Relaxed structures: LiGaCl4

Sheets with different numbers of (100) layers were taken from layered LiGaCl4, stacked as in the bulk. Indices refer to the conventional cell of the ordered crystal (C2/m). On the hexagonal axes of the simpler crystal in which Li and Ga aren't told apart, (100) is of the type {0001}. Each sheet stands free in vacuum, and its atoms and in-plane lattice relaxed.

A sheet of LiGaCl4 (C2/m), 1 layer, relaxed in PBE+D3(BJ) (VASP):
6
Lattice="6.1279 0 0 0 3.5567 0 0 0 15.7689" pbc="T T F"
Cl 4.04 0 6.484
Cl 1.187 1.778 6.571
Li 0 0 7.884
Ga 3.064 1.778 7.884
Cl 4.941 1.778 9.198
Cl 2.087 0 9.285

A sheet of LiGaCl4 (C2/m), 2 layers, relaxed in PBE+D3(BJ) (VASP):
12
Lattice="6.1222 0 0 0 3.5551 0 0 0 21.5612" pbc="T T F"
Cl 4.052 0 6.459
Cl 1.191 1.778 6.543
Li 0.009 0 7.872
Ga 3.07 1.778 7.853
Cl 2.094 0 9.245
Cl 4.943 1.778 9.177
Cl 2.87 1.778 12.316
Cl 0.02 0 12.384
Ga 1.893 0 13.708
Li 4.954 1.778 13.689
Cl 3.772 0 15.018
Cl 0.912 1.778 15.103

A sheet of LiGaCl4 (C2/m), 3 layers, relaxed in PBE+D3(BJ) (VASP):
18
Lattice="6.1223 0 0 0 3.5537 0 0 0 27.3535" pbc="T T F"
Cl 4.053 0 6.45
Cl 1.193 1.777 6.535
Ga 3.072 1.777 7.844
Li 0.01 0 7.862
Cl 2.095 0 9.236
Cl 4.944 1.777 9.169
Cl 2.884 1.777 12.292
Cl 0.027 0 12.357
Ga 1.902 0 13.677
Li 4.964 1.777 13.677
Cl 3.778 0 14.997
Cl 0.92 1.777 15.061
Cl 1.71 0 18.118
Cl 4.983 1.777 18.184
Li 3.795 0 19.491
Ga 0.733 1.777 19.51
Cl 2.612 1.777 20.819
Cl 5.874 0 20.903
